Relaxed structures: Co3Ni2

In Co3Ni2, every Co atom was replaced by Fe or Ru. Each began in the structure of Co3Ni2, and the atoms and the lattice relaxed within its symmetry.

Co3Ni2 (R-3m), spin-polarized, relaxed in HSE06:
{"group": "R-3m", "cell": {"a": 2.49, "c": 31.482}, "sites": [["Co", "3a", 0, 0, 0], ["Co", "6c", 0, 0, 0.4006], ["Ni", "6c", 0, 0, 0.1992]]}

Fe3Ni2 (R-3m), spin-polarized, relaxed in r2SCAN:
{"group": "R-3m", "cell": {"a": 2.527, "c": 31.006}, "sites": [["Fe", "3a", 0, 0, 0], ["Fe", "6c", 0, 0, 0.4025], ["Ni", "6c", 0, 0, 0.1995]]}

Fe3Ni2 (R-3m), spin-polarized, relaxed in PBEsol (doubtful):
{"group": "R-3m", "cell": {"a": 2.426, "c": 30.097}, "sites": [["Fe", "3a", 0, 0, 0], ["Fe", "6c", 0, 0, 0.3991], ["Ni", "6c", 0, 0, 0.2006]]}

Fe3Ni2 (R-3m), spin-polarized, relaxed in HSE06:
{"group": "R-3m", "cell": {"a": 2.626, "c": 30.518}, "sites": [["Fe", "3a", 0, 0, 0], ["Fe", "6c", 0, 0, 0.4024], ["Ni", "6c", 0, 0, 0.1996]]}

Ru3Ni2 (R-3m), spin-polarized, relaxed in PBEsol:
{"group": "R-3m", "cell": {"a": 2.621, "c": 31.215}, "sites": [["Ni", "6c", 0, 0, 0.1978], ["Ru", "3a", 0, 0, 0], ["Ru", "6c", 0, 0, 0.4026]]}

Ru3Ni2 (R-3m), held on the lattice of Co3Ni2, spin-polarized, relaxed in r2SCAN:
{"group": "R-3m", "cell": {"a": 2.465, "c": 30.361}, "sites": [["Ni", "6c", 0, 0, 0.1971], ["Ru", "3a", 0, 0, 0], ["Ru", "6c", 0, 0, 0.4035]]}

Ru3Ni2 (R-3m), held on the lattice of Co3Ni2, spin-polarized, relaxed in PBEsol:
{"group": "R-3m", "cell": {"a": 2.446, "c": 30.083}, "sites": [["Ni", "6c", 0, 0, 0.1971], ["Ru", "3a", 0, 0, 0], ["Ru", "6c", 0, 0, 0.4037]]}
